Orthorhombic Ba4Cu3AuAs4 from first principles

This crystal was modelled from BaCuAs (P63/mmc) by replacing 25% of the Cu by Au in an ordered pattern.

How was it computed?
VASP relaxed the cell in r2SCAN, with PBE PAW potentials (Cu, As, Ba_sv_GW, Au), a 520 eV cutoff, Gaussian smearing of 0.1 eV. That geometry also served for GAM (VASP). A copy was also relaxed with PBEsol (GPAW) and the machine-learned potential MACE-MPA-0.

Computing times, on virtual CPUs of a shared Intel Xeon server
Method | k-points | One run
r2SCAN (VASP) | 7×7×7 | not given
r2SCAN (GPAW) | 7×7×7 | 26 min on 8 CPUs
PBEsol (GPAW) | 7×7×7 | 7.1 min on 8 CPUs
GAM (VASP) | 7×7×7 | not given
MACE-MPA-0 | n/a | under 1 s on 1 CPU
One run is the wall time to compute the 12-atom cell from scratch, at fixed geometry with those k-points, plus any analysis of its bands, orbitals and charges, which differs between methods.

GAM is a nonseparable gradient functional of the Minnesota family, made for molecules, including those with transition metals. The density of states is a broadened average over interpolated bands, and can be 20% or more from the value at the Fermi level itself.

Where are the atoms?
{"space_group": "Imm2 (No. 44)", "abc_angstrom": [4.4, 18.431, 7.625], "angles": [90, 90, 90], "sites": [["Au", "2b", 0.5, 0, 0.1638], ["Cu", "2a", 0, 0, 0.6696], ["Cu", "4d", 0, 0.2501, 0.3328], ["As", "4d", 0, 0.2501, 0.6663], ["As", "2a", 0, 0, 0.3498], ["As", "2b", 0, 0.5, 0.3197], ["Ba", "4d", 0, 0.3729, 0.9991], ["Ba", "4d", 0, 0.1244, 0.0002]]}

What does the calculation predict?
Property | r2SCAN | PBEsol | MACE-MPA-0 | GAM
Formation energy (eV/atom) | −0.955 | −0.796 | −0.798 | n/a
Volume per atom (Å³) | 25.76 | 25.09 | 26.32 | n/a
Bulk modulus (GPa) | n/a | n/a | 48 | n/a
Density of states within 0.4 eV of E_F (states/eV per atom) | 0.13 | 0.21 | n/a | 0.17

It has no band gap in r2SCAN.

What is known of its stability?
At 0 K, MACE-MPA-0 finds no imaginary vibration in a supercell of 24 atoms. Its r2SCAN energy of mixing from BaCuAs and BaAuAs in the P63/mmc structure is +5 meV/atom.